Relaxed structures: MgCdSe2

Biaxial strain was applied to MgCdSe2 in the (100) plane. Positive strain is tensile. Indices refer to the conventional cell of the ordered crystal (Amm2). The atoms and the rest of the lattice relaxed, so that the only stress is the imposed one.

MgCdSe2 (Amm2), relaxed in SOGGA (VASP):
{"group": "Amm2", "cell": {"a": 4.394, "b": 8.708, "c": 11.618}, "sites": [["Cd", "4e", 0.5, 0.243, 0.4906], ["Mg", "2a", 0, 0, 0.0093], ["Mg", "2a", 0, 0, 0.7363], ["Se", "2b", 0.5, 0, 0.1265], ["Se", "2b", 0.5, 0, 0.6219], ["Se", "4d", 0, 0.2392, 0.8662]]}

MgCdSe2 (Amm2), relaxed in vdW-DF-cx (SIESTA):
{"group": "Amm2", "cell": {"a": 4.503, "b": 8.746, "c": 11.454}, "sites": [["Cd", "4e", 0.5, 0.244, 0.4882], ["Mg", "2a", 0, 0, 0.0145], ["Mg", "2a", 0, 0, 0.7333], ["Se", "2b", 0.5, 0, 0.1319], ["Se", "2b", 0.5, 0, 0.6227], ["Se", "4d", 0, 0.2416, 0.8645]]}

MgCdSe2 (Amm2), -0.5% biaxial strain in the (100) plane, relaxed in HSE06 (VASP):
{"group": "Amm2", "cell": {"a": 4.447, "b": 8.875, "c": 11.74}, "sites": [["Cd", "4e", 0.5, 0.2393, 0.49], ["Mg", "2a", 0, 0, 0.0101], ["Mg", "2a", 0, 0, 0.7367], ["Se", "2b", 0.5, 0, 0.1206], ["Se", "2b", 0.5, 0, 0.6232], ["Se", "4d", 0, 0.232, 0.8686]]}

MgCdSe2 (Amm2), -0.5% biaxial strain in the (100) plane, relaxed in PBEsol (VASP):
{"group": "Amm2", "cell": {"a": 4.421, "b": 8.708, "c": 11.608}, "sites": [["Cd", "4e", 0.5, 0.2421, 0.4899], ["Mg", "2a", 0, 0, 0.0104], ["Mg", "2a", 0, 0, 0.7359], ["Se", "2b", 0.5, 0, 0.1262], ["Se", "2b", 0.5, 0, 0.6228], ["Se", "4d", 0, 0.2389, 0.8663]]}

MgCdSe2 (Amm2), -0.5% biaxial strain in the (100) plane, relaxed in r2SCAN (VASP):
{"group": "Amm2", "cell": {"a": 4.461, "b": 8.837, "c": 11.599}, "sites": [["Cd", "4e", 0.5, 0.2399, 0.4893], ["Mg", "2a", 0, 0, 0.0121], ["Mg", "2a", 0, 0, 0.7353], ["Se", "2b", 0.5, 0, 0.1235], ["Se", "2b", 0.5, 0, 0.6237], ["Se", "4d", 0, 0.2336, 0.8674]]}

MgCdSe2 (Amm2), -0.5% biaxial strain in the (100) plane, relaxed in SOGGA (VASP):
{"group": "Amm2", "cell": {"a": 4.409, "b": 8.664, "c": 11.559}, "sites": [["Cd", "4e", 0.5, 0.2429, 0.49], ["Mg", "2a", 0, 0, 0.0102], ["Mg", "2a", 0, 0, 0.7359], ["Se", "2b", 0.5, 0, 0.1272], ["Se", "2b", 0.5, 0, 0.6227], ["Se", "4d", 0, 0.2404, 0.866]]}

MgCdSe2 (Amm2), -0.5% biaxial strain in the (100) plane, relaxed in vdW-DF-cx (SIESTA):
{"group": "Amm2", "cell": {"a": 4.517, "b": 8.7, "c": 11.416}, "sites": [["Cd", "4e", 0.5, 0.2439, 0.4875], ["Mg", "2a", 0, 0, 0.0153], ["Mg", "2a", 0, 0, 0.733], ["Se", "2b", 0.5, 0, 0.1324], ["Se", "2b", 0.5, 0, 0.6234], ["Se", "4d", 0, 0.2428, 0.8643]]}

MgCdSe2 (Amm2), +0.5% biaxial strain in the (100) plane, relaxed in HSE06 (VASP):
{"group": "Amm2", "cell": {"a": 4.418, "b": 8.964, "c": 11.858}, "sites": [["Cd", "4e", 0.5, 0.2394, 0.4913], ["Mg", "2a", 0, 0, 0.0085], ["Mg", "2a", 0, 0, 0.7374], ["Se", "2b", 0.5, 0, 0.1193], ["Se", "2b", 0.5, 0, 0.6219], ["Se", "4d", 0, 0.2299, 0.8691]]}

MgCdSe2 (Amm2), +0.5% biaxial strain in the (100) plane, relaxed in PBEsol (VASP):
{"group": "Amm2", "cell": {"a": 4.392, "b": 8.796, "c": 11.725}, "sites": [["Cd", "4e", 0.5, 0.2422, 0.4912], ["Mg", "2a", 0, 0, 0.0089], ["Mg", "2a", 0, 0, 0.7366], ["Se", "2b", 0.5, 0, 0.1248], ["Se", "2b", 0.5, 0, 0.6214], ["Se", "4d", 0, 0.2366, 0.8669]]}

MgCdSe2 (Amm2), +0.5% biaxial strain in the (100) plane, relaxed in r2SCAN (VASP):
{"group": "Amm2", "cell": {"a": 4.431, "b": 8.926, "c": 11.716}, "sites": [["Cd", "4e", 0.5, 0.24, 0.4906], ["Mg", "2a", 0, 0, 0.0104], ["Mg", "2a", 0, 0, 0.7361], ["Se", "2b", 0.5, 0, 0.1223], ["Se", "2b", 0.5, 0, 0.6223], ["Se", "4d", 0, 0.2314, 0.8678]]}

MgCdSe2 (Amm2), +0.5% biaxial strain in the (100) plane, relaxed in SOGGA (VASP):
{"group": "Amm2", "cell": {"a": 4.38, "b": 8.751, "c": 11.676}, "sites": [["Cd", "4e", 0.5, 0.2431, 0.4913], ["Mg", "2a", 0, 0, 0.0086], ["Mg", "2a", 0, 0, 0.7366], ["Se", "2b", 0.5, 0, 0.1258], ["Se", "2b", 0.5, 0, 0.6212], ["Se", "4d", 0, 0.238, 0.8665]]}

MgCdSe2 (Amm2), +0.5% biaxial strain in the (100) plane, relaxed in vdW-DF-cx (SIESTA):
{"group": "Amm2", "cell": {"a": 4.483, "b": 8.787, "c": 11.531}, "sites": [["Cd", "4e", 0.5, 0.2441, 0.4891], ["Mg", "2a", 0, 0, 0.0134], ["Mg", "2a", 0, 0, 0.7338], ["Se", "2b", 0.5, 0, 0.1312], ["Se", "2b", 0.5, 0, 0.6218], ["Se", "4d", 0, 0.2404, 0.8648]]}

MgCdSe2 (Amm2), +1% biaxial strain in the (100) plane, relaxed in HSE06 (VASP):
{"group": "Amm2", "cell": {"a": 4.405, "b": 9.009, "c": 11.917}, "sites": [["Cd", "4e", 0.5, 0.2395, 0.4918], ["Mg", "2a", 0, 0, 0.0078], ["Mg", "2a", 0, 0, 0.7377], ["Se", "2b", 0.5, 0, 0.1187], ["Se", "2b", 0.5, 0, 0.6213], ["Se", "4d", 0, 0.2288, 0.8693]]}

MgCdSe2 (Amm2), +1% biaxial strain in the (100) plane, relaxed in PBEsol (VASP):
{"group": "Amm2", "cell": {"a": 4.378, "b": 8.839, "c": 11.783}, "sites": [["Cd", "4e", 0.5, 0.2423, 0.4918], ["Mg", "2a", 0, 0, 0.0081], ["Mg", "2a", 0, 0, 0.737], ["Se", "2b", 0.5, 0, 0.1241], ["Se", "2b", 0.5, 0, 0.6208], ["Se", "4d", 0, 0.2354, 0.8672]]}

MgCdSe2 (Amm2), +1% biaxial strain in the (100) plane, relaxed in r2SCAN (VASP):
{"group": "Amm2", "cell": {"a": 4.416, "b": 8.97, "c": 11.774}, "sites": [["Cd", "4e", 0.5, 0.24, 0.4912], ["Mg", "2a", 0, 0, 0.0096], ["Mg", "2a", 0, 0, 0.7365], ["Se", "2b", 0.5, 0, 0.1216], ["Se", "2b", 0.5, 0, 0.6217], ["Se", "4d", 0, 0.2303, 0.868]]}

MgCdSe2 (Amm2), +1% biaxial strain in the (100) plane, relaxed in SOGGA (VASP):
{"group": "Amm2", "cell": {"a": 4.366, "b": 8.795, "c": 11.734}, "sites": [["Cd", "4e", 0.5, 0.2431, 0.4919], ["Mg", "2a", 0, 0, 0.0078], ["Mg", "2a", 0, 0, 0.737], ["Se", "2b", 0.5, 0, 0.1251], ["Se", "2b", 0.5, 0, 0.6206], ["Se", "4d", 0, 0.2369, 0.8668]]}

MgCdSe2 (Amm2), +1% biaxial strain in the (100) plane, relaxed in vdW-DF-cx (SIESTA):
{"group": "Amm2", "cell": {"a": 4.467, "b": 8.831, "c": 11.588}, "sites": [["Cd", "4e", 0.5, 0.2443, 0.4898], ["Mg", "2a", 0, 0, 0.0124], ["Mg", "2a", 0, 0, 0.7341], ["Se", "2b", 0.5, 0, 0.1307], ["Se", "2b", 0.5, 0, 0.621], ["Se", "4d", 0, 0.2392, 0.865]]}

MgCdSe2 (Amm2), +1% biaxial strain in the (100) plane, other dimensions held, relaxed in HSE06 (VASP):
{"group": "Amm2", "cell": {"a": 4.433, "b": 9.009, "c": 11.917}, "sites": [["Cd", "4e", 0.5, 0.2394, 0.4914], ["Mg", "2a", 0, 0, 0.0083], ["Mg", "2a", 0, 0, 0.7375], ["Se", "2b", 0.5, 0, 0.1179], ["Se", "2b", 0.5, 0, 0.6216], ["Se", "4d", 0, 0.2286, 0.8699]]}

MgCdSe2 (Amm2), +1% biaxial strain in the (100) plane, other dimensions held, relaxed in PBEsol (VASP):
{"group": "Amm2", "cell": {"a": 4.406, "b": 8.839, "c": 11.783}, "sites": [["Cd", "4e", 0.5, 0.2421, 0.4913], ["Mg", "2a", 0, 0, 0.0086], ["Mg", "2a", 0, 0, 0.7367], ["Se", "2b", 0.5, 0, 0.1234], ["Se", "2b", 0.5, 0, 0.6211], ["Se", "4d", 0, 0.2352, 0.8677]]}

MgCdSe2 (Amm2), +1% biaxial strain in the (100) plane, other dimensions held, relaxed in r2SCAN (VASP):
{"group": "Amm2", "cell": {"a": 4.446, "b": 8.97, "c": 11.774}, "sites": [["Cd", "4e", 0.5, 0.2399, 0.4907], ["Mg", "2a", 0, 0, 0.0101], ["Mg", "2a", 0, 0, 0.7363], ["Se", "2b", 0.5, 0, 0.1208], ["Se", "2b", 0.5, 0, 0.6221], ["Se", "4d", 0, 0.2301, 0.8686]]}

MgCdSe2 (Amm2), +1% biaxial strain in the (100) plane, other dimensions held, relaxed in SOGGA (VASP):
{"group": "Amm2", "cell": {"a": 4.394, "b": 8.795, "c": 11.734}, "sites": [["Cd", "4e", 0.5, 0.243, 0.4914], ["Mg", "2a", 0, 0, 0.0083], ["Mg", "2a", 0, 0, 0.7367], ["Se", "2b", 0.5, 0, 0.1244], ["Se", "2b", 0.5, 0, 0.6209], ["Se", "4d", 0, 0.2367, 0.8673]]}

MgCdSe2 (Amm2), +1% biaxial strain in the (100) plane, other dimensions held, relaxed in vdW-DF-cx (SIESTA):
{"group": "Amm2", "cell": {"a": 4.5, "b": 8.831, "c": 11.588}, "sites": [["Cd", "4e", 0.5, 0.2439, 0.4892], ["Mg", "2a", 0, 0, 0.013], ["Mg", "2a", 0, 0, 0.7339], ["Se", "2b", 0.5, 0, 0.1297], ["Se", "2b", 0.5, 0, 0.6215], ["Se", "4d", 0, 0.239, 0.8656]]}
